Relaxed structures: TaWN2

One point defect at a time was put into strained TaWN2: N vacancy (next to 4 W); N vacancy (next to 3 Ta and 1 W). The perfect cell has 32 atoms. Its lattice was held, and the atoms relaxed.

TaWN2 (P3m1), under +0.8% of biaxial strain in the (0001) plane, relaxed in PBE (VASP):
{"group": "P3m1", "cell": {"a": 3.077, "c": 12.378}, "sites": [["N", "1a", 0, 0, 0.4269], ["N", "1a", 0, 0, 0.9242], ["N", "1b", "1/3", "2/3", 0.175], ["N", "1b", "1/3", "2/3", 0.6784], ["Ta", "1a", 0, 0, 0.2665], ["Ta", "1b", "1/3", "2/3", 0.0149], ["W", "1a", 0, 0, 0.7657], ["W", "1b", "1/3", "2/3", 0.5183]]}

A neutral N vacancy (next to 4 W) in TaWN2 (P3m1), under +0.8% of biaxial strain in the (0001) plane, 32-atom cell, relaxed in PBE (VASP):
{"group": "P3m1", "cell": {"a": 6.153, "c": 12.378}, "sites": [["N", "1a", 0, 0, 0.1704], ["N", "1c", "2/3", "1/3", 0.4261], ["N", "1c", "2/3", "1/3", 0.912], ["N", "3d", 0.0068, 0.5034, 0.177], ["N", "3d", 0.0255, 0.5127, 0.6858], ["N", "3d", 0.1684, 0.3367, 0.9171], ["N", "3d", 0.1761, 0.3522, 0.4327], ["Ta", "1a", 0, 0, 0.0104], ["Ta", "1c", "2/3", "1/3", 0.2645], ["Ta", "3d", 0.1621, 0.3242, 0.2712], ["Ta", "3d", 0.5024, 0.0047, 0.0147], ["W", "1a", 0, 0, 0.5083], ["W", "1c", "2/3", "1/3", 0.7507], ["W", "3d", 0.1516, 0.3031, 0.7616], ["W", "3d", 0.5051, 0.0103, 0.5263]]}

A neutral N vacancy (next to 3 Ta and 1 W) in TaWN2 (P3m1), under +0.8% of biaxial strain in the (0001) plane, 32-atom cell, relaxed in PBE (VASP):
{"group": "P3m1", "cell": {"a": 6.153, "c": 12.378}, "sites": [["N", "1a", 0, 0, 0.4233], ["N", "1b", "1/3", "2/3", 0.1871], ["N", "1b", "1/3", "2/3", 0.6981], ["N", "3d", 0.0059, 0.5029, 0.9307], ["N", "3d", 0.0378, 0.5189, 0.4313], ["N", "3d", 0.3387, 0.1694, 0.1726], ["N", "3d", 0.3682, 0.1841, 0.6714], ["Ta", "1a", 0, 0, 0.2609], ["Ta", "1b", "1/3", "2/3", 0.0258], ["Ta", "3d", 0.3269, 0.1635, 0.0141], ["Ta", "3d", 0.5055, 0.011, 0.2714], ["W", "1a", 0, 0, 0.6981], ["W", "1b", "1/3", "2/3", 0.5365], ["W", "3d", 0.3362, 0.1681, 0.5101], ["W", "3d", 0.5119, 0.0238, 0.7737]]}
